Crystal record: HgCd3S2Se2 (R3m)

HgCd3S2Se2 was derived from BeZn3S2Se2 (R3m; itself made from BeZn3S4 by substitution) by replacing Zn by Cd, then replacing Be by Hg.

Method
Structure relaxed by HSE06 in the program VASP. Relaxed separately: r2SCAN (VASP) and the machine-learned potential PET-OMat-S.

Computing times, on virtual CPUs of a shared Intel Xeon server
Method | k-points | One run
HSE06 (VASP) | 3×3×3 | 5.3 min on 8 CPUs
r2SCAN (VASP) | 7×7×7 | 4.1 min on 4 CPUs
LAK (VASP) | 7×7×7 | 7.5 min on 2 CPUs
TASK (VASP) | 7×7×7 | 5.3 min on 2 CPUs
PET-OMat-S | n/a | under 1 s on 1 CPU
One run is the wall time to compute the 8-atom cell from scratch, at fixed geometry with those k-points, plus any analysis of its bands, orbitals and charges, which differs between methods. Semilocal runs correct the energies, forces and stresses of HSE06 (VASP) for a coarse k-mesh, and a single run's time leaves them out.

Spin-orbit coupling is left out of the properties listed below, though the crystal holds Hg. The formation energy's elemental references include the S8 molecule. The HSE06 k-mesh is coarse, which can put its gap about 0.1 eV off.

Structure
data_HgCd3S2Se2
_symmetry_space_group_name_H-M 'R3m'
_symmetry_Int_Tables_number 160
_cell_length_a 4.259
_cell_length_b 4.259
_cell_length_c 41.797
_cell_angle_alpha 90
_cell_angle_beta 90
_cell_angle_gamma 120
loop_
_atom_site_label
_atom_site_fract_x
_atom_site_fract_y
_atom_site_fract_z
Hg1 0 0 0.2536
S1 0 0 0.0613
S2 0 0 0.3148
Cd1 0 0 0
Cd2 0 0 0.7467
Cd3 0 0 0.4998
Se1 0 0 0.8104
Se2 0 0 0.5634

Stability
At 0 K, PET-OMat-S finds no imaginary vibration in a supercell of 32 atoms.

Properties
Band gap (eV): HSE06 gives 1.01, r2SCAN gives 0.48
Formation energy (eV/atom): HSE06 gives −0.625, r2SCAN gives −0.630, PET-OMat-S gives −0.512
Volume per atom (Å³): HSE06 gives 27.36, r2SCAN gives 27.33, PET-OMat-S gives 28.19
Bulk modulus (GPa): PET-OMat-S gives 48
Harmonic-mean electron mass (m_e): r2SCAN gives 0.069

In HSE06 the gap is direct; the valence edge is mainly Se p; the conduction edge is mainly Cd s, Hg s and Se s. PBEsol in the program Quantum ESPRESSO disagrees on the band gap, giving 0.00 eV. BLYP in the program VASP disagrees on the band gap, giving 0.06 eV.